Relaxed structures: W2Mo2S3Se5

In W2Mo2S3Se5, one W atom in 6 (next to 6 Se) was replaced by Sc, In or Bi. All runs used one cell of 36 atoms, in which the atoms and the lattice relaxed.

W2Mo2S3Se5 (P3m1), relaxed in PBE+D3(BJ) (GPAW):
{"group": "P3m1", "cell": {"a": 3.229, "c": 24.984}, "sites": [["Mo", "1a", 0, 0, 0.6285], ["Mo", "1b", "1/3", "2/3", 0.8757], ["S", "1a", 0, 0, 0.4418], ["S", "1a", 0, 0, 0.9368], ["S", "1b", "1/3", "2/3", 0.6895], ["Se", "1a", 0, 0, 0.3116], ["Se", "1a", 0, 0, 0.8075], ["Se", "1b", "1/3", "2/3", 0.0545], ["Se", "1b", "1/3", "2/3", 0.1909], ["Se", "1b", "1/3", "2/3", 0.5603], ["W", "1a", 0, 0, 0.1228], ["W", "1b", "1/3", "2/3", 0.3803]]}

Sc substituting for W (next to 6 Se) in W2Mo2S3Se5 (P3m1), 1 in 6, spin-polarized, relaxed in PBE+D3(BJ) (GPAW):
{"group": "P31m", "cell": {"a": 5.643, "c": 24.856}, "sites": [["Mo", "1a", 0, 0, 0.6284], ["Mo", "2b", "1/3", "2/3", 0.6284], ["Mo", "3c", 0, 0.3334, 0.8761], ["S", "1a", 0, 0, 0.4417], ["S", "1a", 0, 0, 0.9368], ["S", "2b", "1/3", "2/3", 0.4418], ["S", "2b", "1/3", "2/3", 0.9369], ["S", "3c", 0, 0.3333, 0.6894], ["Sc", "1a", 0, 0, 0.1225], ["Se", "1a", 0, 0, 0.3117], ["Se", "1a", 0, 0, 0.8078], ["Se", "2b", "1/3", "2/3", 0.3118], ["Se", "2b", "1/3", "2/3", 0.8078], ["Se", "3c", 0, 0.3333, 0.5603], ["Se", "3c", 0, 0.3451, 0.0534], ["Se", "3c", 0, 0.3454, 0.1915], ["W", "2b", "1/3", "2/3", 0.1221], ["W", "3c", 0, 0.3334, 0.3804]]}

In substituting for W (next to 6 Se) in W2Mo2S3Se5 (P3m1), 1 in 6, relaxed in PBE+D3(BJ) (GPAW):
{"group": "P31m", "cell": {"a": 5.649, "c": 25.004}, "sites": [["In", "1a", 0, 0, 0.8782], ["Mo", "1a", 0, 0, 0.3714], ["Mo", "2b", "1/3", "2/3", 0.3714], ["Mo", "3c", 0, 0.6668, 0.1255], ["S", "1a", 0, 0, 0.0647], ["S", "1a", 0, 0, 0.5573], ["S", "2b", "1/3", "2/3", 0.0651], ["S", "2b", "1/3", "2/3", 0.5572], ["S", "3c", 0, 0.6667, 0.3109], ["Se", "1a", 0, 0, 0.1932], ["Se", "1a", 0, 0, 0.6866], ["Se", "2b", "1/3", "2/3", 0.1932], ["Se", "2b", "1/3", "2/3", 0.6862], ["Se", "3c", 0, 0.6355, 0.9486], ["Se", "3c", 0, 0.6376, 0.8067], ["Se", "3c", 0, 0.6667, 0.4391], ["W", "2b", "1/3", "2/3", 0.8776], ["W", "3c", 0, 0.6667, 0.6182]]}

Bi substituting for W (next to 6 Se) in W2Mo2S3Se5 (P3m1), 1 in 6, relaxed in PBE+D3(BJ) (GPAW):
{"group": "P31m", "cell": {"a": 5.678, "c": 24.989}, "sites": [["Bi", "1a", 0, 0, 0.1216], ["Mo", "1a", 0, 0, 0.6286], ["Mo", "2b", "1/3", "2/3", 0.6286], ["Mo", "3c", 0, 0.333, 0.8744], ["S", "1a", 0, 0, 0.4428], ["S", "1a", 0, 0, 0.935], ["S", "2b", "1/3", "2/3", 0.4428], ["S", "2b", "1/3", "2/3", 0.9345], ["S", "3c", 0, 0.3333, 0.689], ["Se", "1a", 0, 0, 0.3137], ["Se", "1a", 0, 0, 0.8068], ["Se", "2b", "1/3", "2/3", 0.3142], ["Se", "2b", "1/3", "2/3", 0.8068], ["Se", "3c", 0, 0.3333, 0.5611], ["Se", "3c", 0, 0.3739, 0.1945], ["Se", "3c", 0, 0.3764, 0.0501], ["W", "2b", "1/3", "2/3", 0.1224], ["W", "3c", 0, 0.333, 0.382]]}
